Computed properties of AlB2PAs2 (Imm2)

The starting structure is that of BAs (F-43m), with 1/3 of the As replaced by P and 1/3 of the B replaced by Al in one ordered arrangement.

The geometry is from PBEsol (Quantum ESPRESSO, 40 Ry cutoff) under symmetry constraints. Single-point runs followed with G0W0@PBE (VASP). Values from the machine-learned potential PET-OMat-S follow a separate relaxation.

Computing times, on virtual CPUs of a shared Intel Xeon server
Method | k-points | One run
PBEsol (Quantum ESPRESSO) | 7×7×7 | 1.7 min on 1 CPU
r2SCAN (VASP) | 7×7×7 | not given
Hartree-Fock (VASP) | 4×4×4 | not given
HSE06 (PySCF) | 4×4×4 | not given
G0W0@PBE (VASP) | 4×4×4 | not given
evGW0@r2SCAN (VASP) | 4×4×4 | not given
PET-OMat-S | n/a | under 1 s on 1 CPU
One run is the wall time to compute the 6-atom cell from scratch, at fixed geometry with those k-points, plus any analysis of its bands, orbitals and charges, which differs between methods.

The G0W0@PBE gap is rough, as its basis and k-mesh aren't fully converged. The formation energy's elemental references include orthorhombic P.

The crystal is orthorhombic (Imm2). Its primitive cell in JSON:
{"lattice_angstrom": [[0.0, -3.5077, 0.0], [0.0, 0.0, -5.0902], [5.2649, 1.7539, -2.5451]], "species": ["B", "B", "Al", "P", "As", "As"], "fractional": [[0.1654, 0.5936, 0.3308], [0.8346, 0.9244, 0.6692], [0.5, 0.2363, 0.0], [0.0, 0.9405, 0.0], [0.6839, 0.3436, 0.3679], [0.3161, 0.7115, 0.6321]]}

Property | PBEsol | G0W0@PBE | PET-OMat-S
Band gap (eV) | 0.52 | 1.23 | n/a
Formation energy (eV/atom) | −0.128 | n/a | −0.135
Volume per atom (Å³) | 15.67 | n/a | 16.06
Bulk modulus (GPa) | 116 | n/a | 108

In PBEsol the gap is indirect; the valence edge is mainly P p and As p. The self-consistent evGW0@r2SCAN in the program VASP gives a band gap of 1.33 eV. Hartree-Fock typically makes a semiconductor's gap 5.9 eV too wide. Hartree-Fock in the program VASP disagrees on the band gap, giving 6.93 eV. AK13 in the program VASP disagrees on the band gap, giving 1.72 eV.

At 0 K, PBEsol finds no imaginary vibration at the zone centre.